Relaxed structures: BaSrTi2O6

One point defect at a time was put into BaSrTi2O6: O vacancy (site 3 of 4); Ti vacancy (site 1 of 2). The perfect cell has 30 atoms. Its lattice was held, and the atoms relaxed.

BaSrTi2O6 (Cm), relaxed in LDA (GPAW):
{"group": "Cm", "cell": {"a": 5.529, "b": 5.526, "c": 7.807, "beta": 90.04}, "sites": [["Ba", "2a", 0.003, 0, 0.4985], ["O", "2a", 0.0084, 0.5, 0.4943], ["O", "2a", 0.0123, 0.5, 0.9958], ["O", "4b", 0.2601, 0.2495, 0.2371], ["O", "4b", 0.2602, 0.2496, 0.7539], ["Sr", "2a", 0.4992, 0.5, 0.9992], ["Ti", "2a", 0.4968, 0, 0.2458], ["Ti", "2a", 0.4975, 0, 0.7556]]}

A neutral O vacancy (site 3 of 4) in BaSrTi2O6 (Cm), 30-atom cell, relaxed in LDA (GPAW):
{"group": "C2/m", "cell": {"a": 5.529, "b": 16.578, "c": 7.807, "beta": 90.04}, "sites": [["Ba", "2d", 0, 0.5, 0.5], ["Ba", "4h", 0, 0.1697, 0.5], ["O", "2c", 0, 0, 0.5], ["O", "4g", 0, 0.3284, 0], ["O", "4h", 0, 0.3393, 0.5], ["O", "8j", 0.2443, 0.0812, 0.2269], ["O", "8j", 0.2444, 0.0812, 0.773], ["O", "8j", 0.2499, 0.25, 0.2486], ["Sr", "2b", 0, 0.5, 0], ["Sr", "4g", 0, 0.1719, 0], ["Ti", "4i", 0.0001, 0, 0.7428], ["Ti", "8j", 0.0001, 0.3333, 0.7568]]}

A neutral Ti vacancy (site 1 of 2) in BaSrTi2O6 (Cm), 30-atom cell, spin-polarized, relaxed in LDA (GPAW):
29
Lattice="-5.5293 0 -0.0091 0.0186 0 -7.8071 -2.7646 -8.2891 -0.0046" pbc="T T T"
O -5.544 -2.931 -7.752
O -2.78 -5.358 -7.748
O -6.941 -6.895 -5.981
O -4.156 -6.896 -5.978
O -4.177 -1.394 -5.976
O -1.391 -1.393 -5.973
Ti -2.785 -5.495 -5.874
Ti -5.549 -2.794 -5.879
Ti -2.784 0 -5.892
O -4.167 -4.145 -5.804
O -1.403 -4.144 -5.8
O -2.787 0 -4.095
O -2.789 -5.556 -3.887
O -5.553 -2.733 -3.892
Ba -5.554 -5.635 -3.825
Ba -2.789 -2.654 -3.82
Ba -0.024 0 -3.767
Ti -2.794 -5.528 -1.891
O -4.175 -4.144 -1.906
O -1.41 -4.145 -1.901
Ti -5.558 -2.761 -1.896
O -7.013 -6.814 -1.793
O -4.104 -6.814 -1.789
O -4.248 -1.475 -1.788
O -1.339 -1.475 -1.785
Sr -0.035 0 -0.081
Sr -5.563 -5.626 -0.048
Sr -2.798 -2.663 -0.044
O -2.8 0 -0.012
